Relaxed structures: In3Ga2P4Sb

One point defect at a time was put into In3Ga2P4Sb: Ga-on-In antisite (site 1 of 3); Ga-on-Sb antisite; Ga interstitial. The perfect cell has 40 atoms. Its lattice was held, and the atoms relaxed.

In3Ga2P4Sb (P1), relaxed in r2SCAN:
40
Lattice="-1.5856 -8.282 5.6458 1.5856 -8.282 -5.6458 10.7329 2.0705 0.0084" pbc="T T T"
In 1.58 -8.282 -5.563
Ga 5.693 -8.282 -4.741
P 11.809 -8.282 -4.158
P 11.809 -4.141 -4.158
In 9.38 -8.282 -3.353
In 9.38 -4.141 -3.353
Sb 5.321 -10.352 -3.2
Sb 5.321 -6.211 -3.2
In 2.703 -10.352 -2.219
In 2.703 -6.211 -2.219
P 9.072 -10.353 -1.876
P 9.072 -6.212 -1.876
P 9.072 -2.071 -1.876
Ga 6.859 -10.352 -1.056
Ga 6.859 -6.211 -1.056
Ga 6.859 -2.07 -1.056
P 2.416 -12.423 -0.758
P 2.416 -8.282 -0.758
P 2.416 -4.141 -0.758
In -0.005 -12.423 0.083
P 6.363 -12.423 0.148
In -0.005 -8.282 0.083
P 6.363 -8.282 0.148
In -0.005 -4.141 0.083
P 6.363 -4.141 0.148
P 6.363 0 0.148
Ga 4.108 -12.423 0.905
Ga 4.108 -8.282 0.905
Ga 4.108 -4.141 0.905
P 10.223 -8.282 1.488
P 10.223 -4.141 1.488
In 7.794 -8.282 2.293
In 7.794 -4.141 2.293
Sb 3.735 -10.352 2.446
Sb 3.735 -6.211 2.446
In 1.118 -10.352 3.427
In 1.118 -6.211 3.427
P 7.487 -6.212 3.77
Ga 5.273 -6.211 4.59
P 0.83 -8.282 4.887

In3Ga2P4Sb (P1), relaxed in PBEsol:
40
Lattice="-1.5786 -8.2489 5.6199 1.5786 -8.2489 -5.6199 10.6854 2.0622 0.0084" pbc="T T T"
In 1.575 -8.249 -5.537
Ga 5.668 -8.249 -4.72
P 11.752 -8.25 -4.142
P 11.752 -4.125 -4.142
In 9.335 -8.249 -3.337
In 9.335 -4.124 -3.337
Sb 5.297 -10.311 -3.181
Sb 5.297 -6.186 -3.181
In 2.688 -10.311 -2.211
In 2.688 -6.186 -2.211
P 9.037 -10.311 -1.868
P 9.037 -6.187 -1.868
P 9.037 -2.063 -1.868
Ga 6.832 -10.311 -1.045
Ga 6.832 -6.186 -1.045
Ga 6.832 -2.062 -1.045
P 2.404 -12.373 -0.758
P 2.404 -8.249 -0.758
P 2.404 -4.124 -0.758
In -0.003 -12.374 0.083
P 6.337 -12.374 0.147
In -0.003 -8.249 0.083
P 6.337 -8.249 0.147
In -0.003 -4.125 0.083
P 6.337 -4.125 0.147
P 6.337 0 0.147
Ga 4.089 -12.373 0.9
Ga 4.089 -8.249 0.9
Ga 4.089 -4.124 0.9
P 10.174 -8.25 1.478
P 10.174 -4.125 1.478
In 7.757 -8.249 2.283
In 7.757 -4.124 2.283
Sb 3.719 -10.311 2.438
Sb 3.719 -6.186 2.438
In 1.109 -10.311 3.409
In 1.109 -6.186 3.409
P 7.459 -6.187 3.752
Ga 5.253 -6.186 4.575
P 0.825 -8.249 4.862

In3Ga2P4Sb (P1), relaxed in r2SCAN+rVV10:
40
Lattice="-1.5798 -8.2507 5.6249 1.5798 -8.2507 -5.6249 10.6946 2.0627 0.0088" pbc="T T T"
In 1.577 -8.251 -5.542
Ga 5.674 -8.25 -4.724
P 11.763 -8.251 -4.142
P 11.763 -4.126 -4.142
In 9.342 -8.251 -3.34
In 9.342 -4.125 -3.34
Sb 5.303 -10.313 -3.187
Sb 5.303 -6.188 -3.187
In 2.694 -10.313 -2.212
In 2.694 -6.188 -2.212
P 9.041 -10.314 -1.868
P 9.041 -6.188 -1.868
P 9.041 -2.063 -1.868
Ga 6.835 -10.313 -1.05
Ga 6.835 -6.188 -1.05
Ga 6.835 -2.062 -1.05
P 2.408 -12.376 -0.755
P 2.408 -8.251 -0.755
P 2.408 -4.125 -0.755
In -0.003 -12.376 0.083
P 6.341 -12.376 0.145
In -0.003 -8.251 0.083
P 6.341 -8.251 0.145
In -0.003 -4.126 0.083
P 6.341 -4.125 0.145
P 6.341 0 0.145
Ga 4.094 -12.376 0.901
Ga 4.094 -8.25 0.901
Ga 4.094 -4.125 0.901
P 10.183 -8.251 1.483
P 10.183 -4.126 1.483
In 7.762 -8.251 2.285
In 7.762 -4.125 2.285
Sb 3.723 -10.313 2.438
Sb 3.723 -6.188 2.438
In 1.114 -10.313 3.413
In 1.114 -6.188 3.413
P 7.461 -6.188 3.757
Ga 5.255 -6.188 4.575
P 0.828 -8.251 4.87

A neutral Ga-on-In antisite (site 1 of 3) in In3Ga2P4Sb (P1), 40-atom cell, relaxed in r2SCAN:
40
Lattice="-1.5856 -8.282 5.6458 1.5856 -8.282 -5.6458 10.7329 2.0705 0.0084" pbc="T T T"
Ga 1.563 -8.282 -5.565
Ga 5.642 -8.283 -4.749
P 11.826 -8.164 -4.249
P 11.837 -4.258 -4.246
In 9.395 -8.261 -3.383
In 9.412 -4.158 -3.372
Sb 5.318 -10.356 -3.201
Sb 5.325 -6.202 -3.207
In 2.686 -10.327 -2.257
In 2.695 -6.233 -2.255
P 9.088 -10.336 -1.894
P 9.077 -6.212 -1.877
P 9.081 -2.086 -1.886
Ga 6.872 -10.337 -1.057
Ga 6.861 -6.209 -1.051
Ga 6.861 -2.087 -1.05
P 2.412 -12.405 -0.784
P 2.42 -8.281 -0.755
P 2.413 -4.16 -0.775
In -0.002 -12.459 0.075
P 6.368 -12.41 0.149
In -0.003 -8.284 0.086
In -0.004 -4.105 0.079
P 6.336 -0.006 0.142
P 6.376 -8.273 0.17
P 6.371 -4.157 0.178
Ga 4.098 -12.404 0.895
Ga 4.113 -8.282 0.915
Ga 4.098 -4.157 0.907
P 10.227 -8.305 1.481
P 10.236 -4.123 1.484
In 7.812 -8.266 2.328
In 7.817 -4.161 2.329
Sb 3.713 -10.348 2.464
Sb 3.742 -6.221 2.472
In 1.084 -10.334 3.454
In 1.102 -6.233 3.454
P 7.57 -6.213 3.877
Ga 5.306 -6.211 4.61
P 0.684 -8.282 4.939

A neutral Ga-on-In antisite (site 1 of 3) in In3Ga2P4Sb (P1), 40-atom cell, relaxed in PBEsol:
40
Lattice="-1.5786 -8.2489 5.6199 1.5786 -8.2489 -5.6199 10.6854 2.0622 0.0084" pbc="T T T"
Ga 1.558 -8.249 -5.539
Ga 5.616 -8.25 -4.729
P 11.769 -8.133 -4.23
P 11.78 -4.24 -4.227
In 9.35 -8.228 -3.367
In 9.368 -4.141 -3.355
Sb 5.295 -10.315 -3.182
Sb 5.302 -6.176 -3.189
In 2.67 -10.286 -2.25
In 2.681 -6.208 -2.247
P 9.053 -10.294 -1.887
P 9.042 -6.188 -1.869
P 9.046 -2.078 -1.878
Ga 6.847 -10.295 -1.047
Ga 6.835 -6.184 -1.042
Ga 6.836 -2.079 -1.04
P 2.4 -12.354 -0.784
P 2.409 -8.248 -0.754
P 2.401 -4.145 -0.776
In -0.001 -12.41 0.076
P 6.339 -12.36 0.147
In -0.001 -8.251 0.086
In -0.002 -4.089 0.08
P 6.307 -0.006 0.139
P 6.349 -8.239 0.169
P 6.343 -4.14 0.177
Ga 4.079 -12.353 0.889
Ga 4.095 -8.25 0.909
Ga 4.078 -4.141 0.901
P 10.178 -8.272 1.472
P 10.187 -4.107 1.476
In 7.775 -8.232 2.318
In 7.78 -4.144 2.319
Sb 3.696 -10.306 2.458
Sb 3.725 -6.197 2.466
In 1.076 -10.292 3.436
In 1.094 -6.208 3.436
P 7.542 -6.188 3.856
Ga 5.288 -6.186 4.594
P 0.68 -8.249 4.914

A neutral Ga-on-In antisite (site 1 of 3) in In3Ga2P4Sb (P1), 40-atom cell, relaxed in r2SCAN+rVV10:
40
Lattice="-1.5798 -8.2507 5.6249 1.5798 -8.2507 -5.6249 10.6946 2.0627 0.0088" pbc="T T T"
Ga 1.558 -8.25 -5.543
Ga 5.62 -8.252 -4.732
P 11.781 -8.132 -4.232
P 11.792 -4.243 -4.229
In 9.357 -8.23 -3.372
In 9.375 -4.142 -3.36
Sb 5.301 -10.317 -3.187
Sb 5.308 -6.178 -3.194
In 2.676 -10.288 -2.251
In 2.686 -6.21 -2.248
P 9.057 -10.296 -1.886
P 9.045 -6.189 -1.868
P 9.05 -2.078 -1.877
Ga 6.85 -10.297 -1.051
Ga 6.837 -6.186 -1.046
Ga 6.838 -2.08 -1.045
P 2.405 -12.357 -0.781
P 2.413 -8.249 -0.751
P 2.406 -4.145 -0.773
In 0 -12.413 0.076
P 6.344 -12.363 0.145
In 0 -8.253 0.087
In -0.001 -4.089 0.08
P 6.309 -0.006 0.137
P 6.352 -8.241 0.166
P 6.347 -4.141 0.175
Ga 4.084 -12.356 0.89
Ga 4.1 -8.251 0.911
Ga 4.084 -4.142 0.903
P 10.188 -8.274 1.477
P 10.197 -4.107 1.481
In 7.779 -8.234 2.319
In 7.785 -4.146 2.32
Sb 3.702 -10.308 2.457
Sb 3.731 -6.198 2.465
In 1.081 -10.294 3.441
In 1.1 -6.21 3.44
P 7.545 -6.189 3.865
Ga 5.289 -6.187 4.595
P 0.68 -8.251 4.922

A neutral Ga-on-Sb antisite in In3Ga2P4Sb (P1), 40-atom cell, relaxed in r2SCAN:
40
Lattice="-1.5856 -8.282 5.6458 1.5856 -8.282 -5.6458 10.7329 2.0705 0.0084" pbc="T T T"
In 1.58 -8.258 -5.535
Ga 5.717 -8.052 -4.816
P 11.809 -8.277 -4.145
P 11.808 -4.139 -4.107
In 9.376 -8.264 -3.342
In 9.371 -4.16 -3.345
Sb 5.317 -10.183 -3.198
Ga 5.294 -6.208 -3.06
In 2.844 -6.209 -2.255
In 2.7 -10.324 -2.199
P 9.067 -10.344 -1.863
P 9.049 -6.214 -1.853
P 9.061 -2.077 -1.871
Ga 6.78 -6.215 -1.147
Ga 6.852 -10.323 -1.045
Ga 6.851 -2.103 -1.047
P 2.408 -12.448 -0.778
P 2.408 -8.269 -0.737
P 2.4 -4.151 -0.738
In -0.013 -12.445 0.105
P 6.37 -12.447 0.128
In -0.013 -8.292 0.078
In -0.017 -4.133 0.084
P 6.378 0.02 0.128
P 6.365 -8.288 0.171
P 6.357 -4.137 0.169
Ga 4.121 -12.65 0.825
Ga 4.109 -8.348 0.893
Ga 4.102 -4.073 0.895
P 10.232 -8.288 1.5
P 10.199 -4.142 1.461
In 7.804 -8.293 2.3
In 7.788 -4.131 2.305
Sb 3.733 -10.52 2.444
Sb 3.742 -6.213 2.443
In 1.119 -10.378 3.448
In 1.1 -6.213 3.373
P 7.52 -6.213 3.767
Ga 5.312 -6.211 4.567
P 0.83 -8.257 4.874

A neutral Ga-on-Sb antisite in In3Ga2P4Sb (P1), 40-atom cell, relaxed in PBEsol:
40
Lattice="-1.5786 -8.2489 5.6199 1.5786 -8.2489 -5.6199 10.6854 2.0622 0.0084" pbc="T T T"
In 1.577 -8.228 -5.514
Ga 5.683 -8.038 -4.754
P 11.758 -8.244 -4.131
P 11.766 -4.122 -4.092
In 9.334 -8.233 -3.333
In 9.335 -4.141 -3.333
Sb 5.296 -10.173 -3.188
Ga 5.279 -6.18 -3.08
In 2.691 -10.29 -2.189
In 2.841 -6.195 -2.245
P 9.035 -10.3 -1.861
P 9.001 -6.188 -1.854
P 9.023 -2.069 -1.867
Ga 6.745 -6.191 -1.132
Ga 6.827 -10.291 -1.038
Ga 6.819 -2.083 -1.04
P 2.405 -12.389 -0.761
P 2.388 -8.233 -0.743
P 2.391 -4.14 -0.75
In -0.003 -12.395 0.1
P 6.348 -12.384 0.13
In -0.02 -8.259 0.078
In -0.012 -4.116 0.08
P 6.342 0.02 0.133
P 6.331 -8.249 0.156
P 6.326 -4.125 0.156
Ga 4.111 -12.601 0.866
Ga 4.084 -8.305 0.891
Ga 4.081 -4.068 0.89
P 10.179 -8.256 1.487
P 10.154 -4.124 1.455
In 7.763 -8.259 2.285
In 7.752 -4.115 2.291
Sb 3.717 -10.449 2.429
Sb 3.719 -6.186 2.438
In 1.116 -10.33 3.427
In 1.091 -6.183 3.375
P 7.483 -6.188 3.745
Ga 5.284 -6.182 4.561
P 0.826 -8.229 4.859

A neutral Ga-on-Sb antisite in In3Ga2P4Sb (P1), 40-atom cell, relaxed in r2SCAN+rVV10:
40
Lattice="-1.5798 -8.2507 5.6249 1.5798 -8.2507 -5.6249 10.6946 2.0627 0.0088" pbc="T T T"
In 1.577 -8.226 -5.511
Ga 5.697 -8.012 -4.797
P 11.763 -8.246 -4.128
P 11.762 -4.123 -4.088
In 9.337 -8.234 -3.331
In 9.331 -4.144 -3.333
Sb 5.301 -10.139 -3.188
Ga 5.277 -6.184 -3.046
In 2.693 -10.284 -2.193
In 2.834 -6.184 -2.248
P 9.036 -10.305 -1.853
P 9.028 -2.068 -1.864
P 9.016 -6.191 -1.845
Ga 6.756 -6.191 -1.138
Ga 6.827 -10.285 -1.039
Ga 6.825 -2.095 -1.042
P 2.4 -12.401 -0.777
P 2.4 -8.236 -0.734
P 2.392 -4.135 -0.734
In -0.01 -12.398 0.105
P 6.346 -12.4 0.125
In -0.011 -8.261 0.076
In -0.016 -4.116 0.083
P 6.355 0.019 0.124
P 6.342 -8.256 0.169
P 6.334 -4.123 0.168
Ga 4.106 -12.614 0.821
Ga 4.094 -8.319 0.892
Ga 4.087 -4.056 0.894
P 10.195 -8.256 1.495
P 10.159 -4.126 1.453
In 7.774 -8.261 2.291
In 7.757 -4.115 2.297
Sb 3.722 -10.488 2.433
Sb 3.73 -6.19 2.435
In 1.117 -10.337 3.434
In 1.095 -6.189 3.356
P 7.498 -6.19 3.755
Ga 5.297 -6.188 4.551
P 0.828 -8.224 4.856

A neutral Ga interstitial in In3Ga2P4Sb (P1), 40-atom cell, relaxed in r2SCAN:
41
Lattice="-1.5856 -8.282 5.6458 1.5856 -8.282 -5.6458 10.7329 2.0705 0.0084" pbc="T T T"
Ga 5.855 -8.278 -4.8
P 11.774 -4.148 -4.151
P 11.807 -8.28 -4.147
Ga 3.41 -8.284 -3.706
In 9.391 -8.276 -3.328
In 9.354 -4.146 -3.345
Sb 5.354 -10.392 -3.174
Sb 5.366 -6.176 -3.163
In 2.654 -10.498 -2.116
In 2.646 -6.077 -2.135
P 9.07 -10.348 -1.873
P 9.074 -6.213 -1.865
P 9.084 -2.075 -1.883
Ga 6.877 -2.085 -1.076
Ga 6.875 -10.34 -1.016
Ga 6.886 -6.228 -1.005
P 2.427 -8.285 -0.761
P 2.379 -12.525 -0.677
P 2.387 -4.049 -0.692
P 6.371 -12.424 0.142
In 10.675 -10.358 0.12
In 0 -8.282 0.081
P 6.371 -4.138 0.124
In 10.685 -2.064 0.112
P 6.474 0.004 0.111
P 6.358 -8.288 0.154
Ga 4.132 -12.413 0.902
Ga 4.105 -8.282 0.902
Ga 4.133 -4.152 0.894
P 10.221 -8.274 1.49
P 10.212 -4.146 1.482
In 7.792 -8.307 2.273
In 7.785 -4.104 2.262
Sb 3.746 -10.352 2.439
Sb 3.721 -6.211 2.434
In 1.133 -10.342 3.404
In 1.111 -6.22 3.405
P 7.414 -6.202 3.664
Ga 5.248 -6.185 4.573
P 0.839 -8.285 4.872
In 8.999 -6.208 5.615

A neutral Ga interstitial in In3Ga2P4Sb (P1), 40-atom cell, relaxed in PBEsol:
41
Lattice="-1.5786 -8.2489 5.6199 1.5786 -8.2489 -5.6199 10.6854 2.0622 0.0084" pbc="T T T"
Ga 5.815 -8.247 -4.766
P 11.769 -8.223 -4.124
P 11.74 -4.156 -4.129
Ga 3.326 -8.251 -3.663
In 9.356 -8.241 -3.313
In 9.324 -4.133 -3.329
Sb 5.323 -10.345 -3.151
Sb 5.337 -6.16 -3.14
In 2.649 -10.494 -2.091
In 2.643 -6.013 -2.112
P 9.044 -10.308 -1.867
P 9.038 -6.188 -1.858
P 9.057 -2.067 -1.875
Ga 6.853 -2.07 -1.074
Ga 6.853 -10.301 -1.013
Ga 6.859 -6.202 -0.995
P 2.426 -8.252 -0.791
P 2.366 -12.503 -0.654
P 2.37 -4.005 -0.672
P 6.353 -12.375 0.143
In 10.626 -10.328 0.13
P 6.335 -8.258 0.149
In 0.015 -8.249 0.067
P 6.343 -4.116 0.115
In 10.634 -2.044 0.125
P 6.446 0.002 0.115
Ga 4.124 -12.369 0.91
Ga 4.086 -8.25 0.882
Ga 4.119 -4.129 0.899
P 10.178 -8.238 1.476
P 10.166 -4.133 1.468
In 7.749 -4.081 2.24
In 7.759 -8.28 2.255
Sb 3.729 -10.305 2.427
Sb 3.698 -6.19 2.42
In 1.126 -10.289 3.386
In 1.1 -6.208 3.388
P 7.362 -6.177 3.618
Ga 5.215 -6.165 4.557
P 0.825 -8.253 4.862
In 8.952 -6.184 5.542

A neutral Ga interstitial in In3Ga2P4Sb (P1), 40-atom cell, relaxed in r2SCAN+rVV10:
41
Lattice="-1.5798 -8.2507 5.6249 1.5798 -8.2507 -5.6249 10.6946 2.0627 0.0088" pbc="T T T"
Ga 5.833 -8.247 -4.782
P 11.765 -8.243 -4.128
P 11.732 -4.138 -4.134
Ga 3.387 -8.253 -3.686
In 9.355 -8.245 -3.316
In 9.318 -4.132 -3.333
Sb 5.336 -10.352 -3.159
Sb 5.348 -6.155 -3.148
In 2.647 -10.468 -2.104
In 2.638 -6.044 -2.125
P 9.04 -10.309 -1.865
P 9.043 -6.19 -1.857
P 9.055 -2.068 -1.875
Ga 6.854 -2.076 -1.071
Ga 6.852 -10.302 -1.01
Ga 6.862 -6.205 -0.997
P 2.421 -8.254 -0.764
P 2.37 -12.486 -0.668
P 2.378 -4.026 -0.684
P 6.35 -12.377 0.139
In 10.636 -10.321 0.123
In 0.005 -8.25 0.078
P 6.348 -4.121 0.119
In 10.647 -2.053 0.116
P 6.452 0.004 0.109
P 6.336 -8.257 0.15
Ga 4.12 -12.368 0.901
Ga 4.09 -8.251 0.895
Ga 4.12 -4.135 0.891
P 10.183 -8.241 1.484
P 10.173 -4.131 1.476
In 7.761 -8.277 2.263
In 7.753 -4.086 2.25
Sb 3.736 -10.312 2.43
Sb 3.708 -6.188 2.425
In 1.131 -10.301 3.388
In 1.107 -6.199 3.389
P 7.384 -6.179 3.644
Ga 5.227 -6.162 4.558
P 0.835 -8.254 4.856
In 8.967 -6.184 5.584
